Trigonal LaYAl2In2 from first principles

LaYAl2In2 was modelled from LaYZn2In2 (P-3m1) by replacing Zn by Al.

PBEsol: plane-wave DFT (our DFT code), gave the structure
PET-OMAD-S: machine-learned potential, relaxed for itself

Computing times, on virtual CPUs of a shared Intel Xeon server
Method | k-points | One run
PBEsol (our DFT code) | 9×9×5 | 67 s on 1 CPU
mBEEF (VASP) | 9×9×5 | not given
r2SCAN (our DFT code) | 9×9×5 | 42 s on 1 CPU
HSE06 (our DFT code) | 7×7×4 | 2.3 min on 2 CPUs
PET-OMAD-S | n/a | 2.3 s on 1 CPU
One run is the wall time to compute the 6-atom cell from scratch, at fixed geometry with those k-points, plus any analysis of its bands, orbitals and charges, which differs between methods.

The plasma energy is the unscreened one, from the bands' slopes on the Fermi surface, which was sampled on a fine grid of its own, and not on the k-mesh. It is not the plasmon's energy, which is shifted by transitions between bands. Among metals that have been measured, Drude fits to optical data mostly come within 10% of such values for simple and noble metals. They are up to about 40% lower for transition metals and their compounds, and lower still for strongly correlated ones. The mean over directions is a root mean square. The product ρλ of resistivity and mean free path follows from the Fermi surface alone, which was sampled on a fine grid of its own, and not on the k-mesh. It assumes one mean free path λ for all electrons, and gives neither ρ nor λ by itself. The smaller it is, the less resistivity a thin film's or wire's surfaces add. As a guide to real films it is rough: among metals that have been measured, fits to resistivity against thickness match it for some, and are larger for most, at times tenfold. The mean over directions is a harmonic one, and can be far from the value in any one direction: here the values in the basal plane and along c differ by a factor of up to 1.7.

Trigonal, P-3m1 (No. 164), with a = 4.720 Å, c = 7.393 Å
Al 2d (1/3, 2/3, 0.264)
Y 1b (0, 0, 1/2)
In 2d (2/3, 1/3, 0.269)
La 1a (0, 0, 0)

Formation energy (eV/atom): PBEsol gives −0.495, PET-OMAD-S gives −0.438
Volume per atom (Å³): PBEsol gives 23.77, PET-OMAD-S gives 24.04
Drude plasma energy (mean over directions), in eV: PBEsol gives 3.91
Resistivity times mean free path, ρλ (mean over directions), in 10⁻¹⁶ Ω m²: PBEsol gives 17.3

It has no band gap in PBEsol, and the states at the Fermi level are mainly Y d, La d and Al p. It has none in HSE06 either.

At 0 K, PBEsol finds no imaginary vibration in a supercell of 108 atoms.